Crystal record: Ni2SbBr (P-4m2)

Ni2SbBr was built from Ni2AsBr (P-4m2; itself made from PtS by substitution) by replacing As by Sb.

How was it computed?
We optimised the atoms and lattice with plane-wave PBEsol in our DFT code, keeping the symmetry. We then ran the hybrid HSE06 (our DFT code) on the result. For comparison we relaxed it with the machine-learned potential PET-OMat-S and PBE (VASP).

Computing times, on virtual CPUs of a shared Intel Xeon (Granite Rapids) server
Method | k-points | One run
PBEsol (our DFT code) | 11×11×5 | 66 s on 1 CPU
PBE (VASP) | 11×11×5 | not given
r2SCAN (VASP) | 11×11×5 | not given
HSE06 (our DFT code) | 6×6×3 | 3.6 min on 1 CPU
PET-OMat-S | n/a | 1.4 s on 1 CPU
One run is the wall time to compute the 4-atom cell from scratch, at fixed geometry with those k-points, plus any analysis of its bands, orbitals and charges, which differs between methods.

A machine-learned potential finds that this structure, once disturbed, distorts and gains at least 11 meV per atom. The properties listed below are for a state with no moment on Ni. The formation energy's elemental references include the Br2 molecule.

Where are the atoms?
The crystal is tetragonal (P-4m2). Its primitive cell in extended XYZ format, in Å:
4
Lattice="3.3744 0 0 0 0 -3.3744 0 6.9631 0" pbc="T T T"
Ni 1.687 1.759 0
Ni 0 5.204 -1.687
Sb 0 0 0
Br 0 3.482 0

Ni has 2 Br at 2.41 and 2 Sb at 2.44 Å.

What is known of its stability?
At 0 K, PBEsol finds no imaginary vibration at the zone centre, though PET-OMat-S finds it unstable, with imaginary vibration in a supercell of 64 atoms (down to 62i cm⁻¹). In PBEsol it is unstable against its elements.

What does the calculation predict?
Property | Method and value
Band gap (eV) | PBEsol gives 0.00, HSE06 gives 0.99, PBE gives 0.00
Formation energy (eV/atom) | PBEsol gives 0.073, PET-OMat-S gives 0.071, PBE gives 0.057
Volume per atom (Å³) | PBEsol gives 19.82, PET-OMat-S gives 20.76, PBE gives 21.12
Bulk modulus (GPa) | PET-OMat-S gives 54
Highest TO phonon at Γ (cm⁻¹) | PBEsol gives 276, PET-OMat-S gives 256

It has no band gap in PBEsol.